Relaxed structures: LaMnO3

One point defect at a time was put into LaMnO3: La vacancy; Mn-on-La antisite. The perfect cell has 40 atoms. Its lattice was held, and the atoms relaxed.

LaMnO3 (Pnma), spin-polarized, relaxed in r2SCAN:
{"group": "Pnma", "cell": {"a": 5.512, "b": 7.888, "c": 5.527}, "sites": [["La", "4c", 0.0264, 0.75, 0.4938], ["Mn", "4a", 0, 0, 0], ["O", "4c", 0.0104, 0.25, 0.0697], ["O", "8d", 0.2206, 0.0376, 0.7219]]}

LaMnO3 (Pnma), spin-polarized, relaxed in PBEsol:
{"group": "Pnma", "cell": {"a": 5.471, "b": 7.783, "c": 5.478}, "sites": [["La", "4c", 0.029, 0.75, 0.494], ["Mn", "4a", 0, 0, 0], ["O", "4c", 0.0098, 0.25, 0.0673], ["O", "8d", 0.2205, 0.0365, 0.7212]]}

LaMnO3 (Pnma), spin-polarized, relaxed in r2SCAN+rVV10:
{"group": "Pnma", "cell": {"a": 5.487, "b": 7.86, "c": 5.516}, "sites": [["La", "4c", 0.0239, 0.75, 0.4943], ["Mn", "4a", 0, 0, 0], ["O", "4c", 0.0088, 0.25, 0.0686], ["O", "8d", 0.2224, 0.037, 0.7233]]}

A neutral La vacancy in LaMnO3 (Pnma), 40-atom cell, spin-polarized, relaxed in r2SCAN:
39
Lattice="-5.5121 0 -5.5266 5.5121 0 -5.5266 0 -7.8876 0" pbc="T T T"
Mn 0.003 -7.867 -11.02
Mn 0.003 -3.965 -11.02
O 0.055 -1.972 -10.735
Mn -2.738 -7.866 -8.286
Mn 2.72 -7.863 -8.285
Mn -2.738 -3.965 -8.286
Mn 2.72 -3.968 -8.285
La -0.038 -1.972 -8.228
O -2.898 -5.916 -7.971
O 2.939 -5.916 -7.976
O 1.371 -3.659 -6.909
O 4.102 -3.671 -6.882
O 1.371 -0.285 -6.909
O 4.102 -0.273 -6.882
O -1.458 -3.638 -6.833
O -1.458 -0.306 -6.833
Mn 0 -7.858 -5.559
O -0.106 -5.916 -5.612
Mn 0 -3.974 -5.559
La -2.717 -5.916 -5.505
La 2.845 -5.916 -5.489
La -2.837 -1.972 -5.508
La 2.757 -1.972 -5.508
O 0.053 -1.972 -5.227
O -3.975 -7.745 -4.305
O -3.975 -4.086 -4.305
O 4.07 -7.812 -4.206
O 1.417 -7.642 -4.194
O 1.417 -4.189 -4.194
O 4.07 -4.02 -4.206
O -1.319 -7.739 -4.081
O -1.319 -4.092 -4.081
O -2.792 -1.972 -3.038
O 2.708 -1.972 -3.03
La 0.026 -5.916 -2.837
La -0.051 -1.972 -2.761
O 1.303 -3.719 -1.453
O 1.303 -0.225 -1.453
O -0.067 -5.916 -0.346

A neutral La vacancy in LaMnO3 (Pnma), 40-atom cell, spin-polarized, relaxed in PBEsol:
39
Lattice="-5.471 0 -5.4782 5.471 0 -5.4782 0 -7.7833 0" pbc="T T T"
Mn 0.005 -7.763 -10.922
Mn 0.005 -3.912 -10.922
O 0.061 -1.946 -10.632
Mn -2.72 -7.762 -8.214
Mn 2.698 -7.759 -8.213
Mn -2.72 -3.913 -8.214
Mn 2.698 -3.916 -8.213
La -0.05 -1.946 -8.153
O -2.875 -5.837 -7.896
O 2.919 -5.837 -7.899
O 1.353 -3.604 -6.859
O 1.353 -0.288 -6.859
O -1.455 -3.59 -6.768
O 4.062 -3.616 -6.812
O -1.455 -0.302 -6.768
O 4.062 -0.276 -6.812
O -0.113 -5.837 -5.568
Mn 0.002 -7.756 -5.512
La -2.679 -5.837 -5.456
Mn 0.002 -3.919 -5.512
La -2.827 -1.946 -5.464
La 2.729 -1.946 -5.458
La 2.838 -5.837 -5.438
O 0.056 -1.946 -5.179
O -3.934 -7.634 -4.277
O -3.934 -4.041 -4.277
O 4.048 -7.708 -4.16
O 1.419 -7.534 -4.167
O 1.419 -4.141 -4.167
O 4.048 -3.967 -4.16
O -1.3 -7.635 -4.037
O -1.3 -4.04 -4.037
O -2.769 -1.946 -3.017
O 2.685 -1.946 -3.003
La 0.033 -5.837 -2.814
La -0.065 -1.946 -2.734
O 1.281 -3.665 -1.449
O 1.281 -0.226 -1.449
O -0.074 -5.837 -0.344

A neutral La vacancy in LaMnO3 (Pnma), 40-atom cell, spin-polarized, relaxed in r2SCAN+rVV10:
39
Lattice="-5.4875 0 -5.5164 5.4875 0 -5.5164 0 -7.8601 0" pbc="T T T"
Mn 0.001 -7.838 -11
Mn 0.001 -3.953 -11
O 0.041 -1.965 -10.725
Mn -2.723 -7.837 -8.27
Mn 2.707 -7.835 -8.27
Mn -2.723 -3.953 -8.27
Mn 2.707 -3.955 -8.27
La -0.027 -1.965 -8.22
O -2.884 -5.895 -7.962
O 2.917 -5.895 -7.965
O 1.377 -3.65 -6.883
O 4.097 -3.668 -6.882
O 1.377 -0.28 -6.883
O 4.097 -0.262 -6.882
O -1.441 -3.63 -6.829
O -1.441 -0.3 -6.829
O -0.079 -5.895 -5.606
Mn -0.001 -7.831 -5.549
La -2.72 -5.895 -5.494
La 2.805 -5.895 -5.484
Mn -0.001 -3.959 -5.549
La -2.811 -1.965 -5.496
La 2.755 -1.965 -5.497
O 0.039 -1.965 -5.221
O -3.976 -7.726 -4.281
O -3.976 -4.064 -4.281
O 4.042 -7.78 -4.209
O 1.397 -7.631 -4.17
O 1.397 -4.159 -4.17
O 4.042 -4.01 -4.209
O -1.329 -7.705 -4.09
O -1.329 -4.085 -4.09
O -2.776 -1.965 -3.026
O 2.702 -1.965 -3.019
La 0.017 -5.895 -2.826
La -0.035 -1.965 -2.757
O 1.312 -3.708 -1.436
O 1.312 -0.222 -1.436
O -0.054 -5.895 -0.343

A neutral Mn-on-La antisite in LaMnO3 (Pnma), 40-atom cell, spin-polarized, relaxed in r2SCAN:
40
Lattice="-5.5121 0 -5.5266 5.5121 0 -5.5266 0 -7.8876 0" pbc="T T T"
Mn 0.021 -7.868 -11.012
Mn 0.021 -3.963 -11.012
O -0.076 -1.972 -10.7
O -1.189 -7.485 -9.443
O -1.189 -4.347 -9.443
Mn 2.746 -7.861 -8.287
Mn 2.746 -3.97 -8.287
La -0.119 -1.972 -8.252
Mn -0.536 -5.916 -8.14
O 2.8 -5.916 -8.018
O -2.808 -5.916 -7.838
O 1.283 -3.587 -7.001
O 1.283 -0.357 -7.001
O -1.521 -3.592 -6.789
O -1.521 -0.352 -6.789
O 4 -3.775 -6.731
O 4 -0.169 -6.731
O -0.117 -5.916 -6.099
Mn 0.008 -7.871 -5.574
La 2.901 -5.916 -5.567
Mn 0.008 -3.961 -5.574
La 2.651 -1.972 -5.618
La -2.878 -1.972 -5.511
La -2.712 -5.916 -5.384
O 0.064 -1.972 -5.144
O -3.907 -7.798 -4.357
O -3.907 -4.033 -4.357
O 1.534 -7.544 -4.3
O 1.534 -4.287 -4.3
O -1.199 -7.59 -4.042
O -1.199 -4.242 -4.042
O 2.818 -1.972 -3.203
O -2.603 -1.972 -3.043
La 0.129 -5.916 -2.781
Mn 2.755 -3.937 -2.765
Mn 2.755 -0.007 -2.765
La -0.112 -1.972 -2.75
O 1.234 -3.629 -1.552
O 1.234 -0.315 -1.552
O 0.091 -5.916 -0.365

A neutral Mn-on-La antisite in LaMnO3 (Pnma), 40-atom cell, spin-polarized, relaxed in PBEsol:
40
Lattice="-5.471 0 -5.4782 5.471 0 -5.4782 0 -7.7833 0" pbc="T T T"
Mn 0.023 -7.765 -10.917
Mn 0.023 -3.91 -10.917
O -0.084 -1.946 -10.607
O -1.168 -7.385 -9.363
O -1.168 -4.29 -9.363
Mn 2.727 -7.76 -8.215
Mn 2.727 -3.915 -8.215
La -0.126 -1.946 -8.181
Mn -0.547 -5.837 -8.064
O 2.789 -5.837 -7.952
O -2.795 -5.837 -7.769
O 1.282 -3.539 -6.95
O 1.282 -0.353 -6.95
O 3.97 -3.727 -6.672
O -1.51 -3.543 -6.727
O -1.51 -0.349 -6.727
O 3.97 -0.164 -6.672
O -0.124 -5.837 -6.058
La 2.629 -1.946 -5.574
Mn 0.008 -7.768 -5.528
La 2.901 -5.837 -5.521
Mn 0.008 -3.907 -5.528
La -2.869 -1.946 -5.463
La -2.688 -5.837 -5.33
O 0.071 -1.946 -5.105
O -3.873 -7.7 -4.316
O 1.522 -7.444 -4.267
O 1.522 -4.231 -4.267
O -3.873 -3.975 -4.316
O -1.191 -7.493 -3.997
O -1.191 -4.182 -3.997
O 2.787 -1.946 -3.168
O -2.578 -1.946 -3.016
La 0.135 -5.837 -2.753
Mn 2.729 -3.882 -2.742
La -0.119 -1.946 -2.726
Mn 2.729 -0.01 -2.742
O 1.215 -3.583 -1.528
O 1.215 -0.308 -1.528
O 0.093 -5.837 -0.354

A neutral Mn-on-La antisite in LaMnO3 (Pnma), 40-atom cell, spin-polarized, relaxed in r2SCAN+rVV10:
40
Lattice="-5.4875 0 -5.5164 5.4875 0 -5.5164 0 -7.8601 0" pbc="T T T"
Mn 0.018 -7.84 -10.992
Mn 0.018 -3.95 -10.992
O -0.09 -1.965 -10.688
O -1.181 -7.459 -9.429
O -1.181 -4.331 -9.429
Mn 2.732 -7.835 -8.272
Mn 2.732 -3.956 -8.272
La -0.11 -1.965 -8.244
Mn -0.502 -5.895 -8.133
O 2.775 -5.895 -8.007
O -2.798 -5.895 -7.83
O 1.28 -3.578 -6.987
O 1.28 -0.352 -6.987
O -1.511 -3.588 -6.776
O -1.511 -0.342 -6.776
O 3.984 -3.771 -6.724
O 3.984 -0.159 -6.724
O -0.1 -5.895 -6.087
Mn 0.007 -7.844 -5.563
La 2.874 -5.895 -5.561
Mn 0.007 -3.947 -5.563
La 2.647 -1.965 -5.604
La -2.855 -1.965 -5.5
La -2.703 -5.895 -5.382
O 0.054 -1.965 -5.139
O -3.898 -7.776 -4.342
O 1.522 -7.527 -4.288
O 1.522 -4.263 -4.288
O -3.898 -4.014 -4.342
O -1.201 -7.565 -4.036
O -1.201 -4.225 -4.036
O 2.804 -1.965 -3.19
O -2.593 -1.965 -3.033
La 0.12 -5.895 -2.77
Mn 2.745 -3.926 -2.759
Mn 2.745 -0.004 -2.759
La -0.103 -1.965 -2.745
O 1.23 -3.619 -1.541
O 1.23 -0.311 -1.541
O 0.098 -5.895 -0.359
